Tetragonal Pr2SnPb2 from first principles

Pr2SnPb2 was modelled from Pr2InGe2 (P4/mbm) by replacing In by Sn, then replacing Ge by Pb.

How was it computed?
We optimised the atoms and lattice with plane-wave PBEsol in VASP, keeping the symmetry. For comparison we relaxed it with the machine-learned potential PET-OMat-S.

Computing times, on virtual CPUs of a shared Intel Xeon server
Method | k-points | One run
PBEsol (VASP) | 4×4×7 | 37 min on 16 CPUs
PET-OMat-S | n/a | under 1 s on 1 CPU
One run is the wall time to compute the 10-atom cell from scratch, at fixed geometry with those k-points, plus any analysis of its bands, orbitals and charges, which differs between methods.

PBEsol: Without U the 4f levels lie too near the Fermi level. The density of states is a broadened average over interpolated bands, and can be 20% or more from the value at the Fermi level itself. The spins were started parallel, and another order may lie lower.

Where are the atoms?
{"space_group": "P4/mbm (No. 127)", "abc_angstrom": [8.048, 8.048, 4.595], "angles": [90, 90, 90], "sites": [["Pb", "4g", 0.3679, 0.1321, 0], ["Sn", "2a", 0, 0, 0], ["Pr", "4h", 0.1731, 0.3269, 0.5]]}

What does the calculation predict?
Property | PBEsol | PET-OMat-S
Formation energy (eV/atom) | −0.444 | −0.521
Spin moment per atom (μB) | 0.97 | n/a
Volume per atom (Å³) | 29.77 | 31.53
Density of states at E_F (states/eV per atom) | 3.64 | n/a

It has no band gap in PBEsol, and the states at the Fermi level are mainly Pr f.

What is known of its stability?
At 0 K, PET-OMat-S finds it unstable against strain.